Relaxed structures: LaCuO2

The amount of Te in LaCuO2 was varied, by putting it in place of one Cu atom in cells of 32 and 16 atoms. In each cell the atoms and the lattice relaxed.

LaCuO2 (R-3m), relaxed in r2SCAN+rVV10:
{"group": "R-3m", "cell": {"a": 3.839, "c": 16.846}, "sites": [["Cu", "3b", 0, 0, 0.5], ["La", "3a", 0, 0, 0], ["O", "6c", 0, 0, 0.3937]]}

Te substituting for Cu in LaCuO2 (R-3m), 12.5% Te, spin-polarized, relaxed in r2SCAN:
{"group": "R-3m", "cell": {"a": 7.718, "c": 34.248}, "sites": [["Cu", "3a", 0, 0, 0], ["Cu", "9d", 0, 0.5, 0.5], ["Cu", "9e", 0, 0.5, 0], ["La", "6c", 0, 0, 0.2487], ["La", "18h", 0.0032, 0.5016, 0.7479], ["O", "6c", 0, 0, 0.052], ["O", "6c", 0, 0, 0.4373], ["O", "18h", 0.0056, 0.5028, 0.553], ["O", "18h", 0.0095, 0.5047, 0.9475], ["Te", "3b", 0, 0, 0.5]]}

Te substituting for Cu in LaCuO2 (R-3m), 12.5% Te, spin-polarized, relaxed in PBEsol (doubtful):
{"group": "R-3m", "cell": {"a": 7.659, "c": 33.953}, "sites": [["Cu", "3a", 0, 0, 0], ["Cu", "9d", 0, 0.5, 0.5], ["Cu", "9e", 0, 0.5, 0], ["La", "6c", 0, 0, 0.2484], ["La", "18h", 0.0034, 0.5017, 0.748], ["O", "6c", 0, 0, 0.0523], ["O", "6c", 0, 0, 0.437], ["O", "18h", 0.0057, 0.5029, 0.5532], ["O", "18h", 0.0094, 0.5047, 0.9473], ["Te", "3b", 0, 0, 0.5]]}

Te substituting for Cu in LaCuO2 (R-3m), 12.5% Te, spin-polarized, relaxed in r2SCAN+rVV10:
{"group": "R-3m", "cell": {"a": 7.69, "c": 34.157}, "sites": [["Cu", "3a", 0, 0, 0], ["Cu", "9d", 0, 0.5, 0.5], ["Cu", "9e", 0, 0.5, 0], ["La", "6c", 0, 0, 0.2484], ["La", "18h", 0.0032, 0.5016, 0.7479], ["O", "6c", 0, 0, 0.052], ["O", "6c", 0, 0, 0.4373], ["O", "18h", 0.0059, 0.503, 0.553], ["O", "18h", 0.0098, 0.5049, 0.9475], ["Te", "3b", 0, 0, 0.5]]}

Te substituting for Cu in LaCuO2 (R-3m), 25% Te, spin-polarized, relaxed in r2SCAN:
{"group": "R-3m", "cell": {"a": 7.74, "c": 17.371}, "sites": [["Cu", "9e", 0, 0.5, 0], ["La", "3b", 0, 0, 0.5], ["La", "9d", 0, 0.5, 0.5], ["O", "6c", 0, 0, 0.1228], ["O", "18h", 0.0039, 0.502, 0.1046], ["Te", "3a", 0, 0, 0]]}

Te substituting for Cu in LaCuO2 (R-3m), 25% Te, spin-polarized, relaxed in PBEsol (doubtful):
{"group": "R-3m", "cell": {"a": 7.68, "c": 17.21}, "sites": [["Cu", "9e", 0, 0.5, 0], ["La", "3b", 0, 0, 0.5], ["La", "9d", 0, 0.5, 0.5], ["O", "6c", 0, 0, 0.1235], ["O", "18h", 0.0036, 0.5018, 0.1052], ["Te", "3a", 0, 0, 0]]}

Te substituting for Cu in LaCuO2 (R-3m), 25% Te, spin-polarized, relaxed in r2SCAN+rVV10:
{"group": "R-3m", "cell": {"a": 7.712, "c": 17.322}, "sites": [["Cu", "9e", 0, 0.5, 0], ["La", "3b", 0, 0, 0.5], ["La", "9d", 0, 0.5, 0.5], ["O", "6c", 0, 0, 0.1228], ["O", "18h", 0.0038, 0.5019, 0.1047], ["Te", "3a", 0, 0, 0]]}
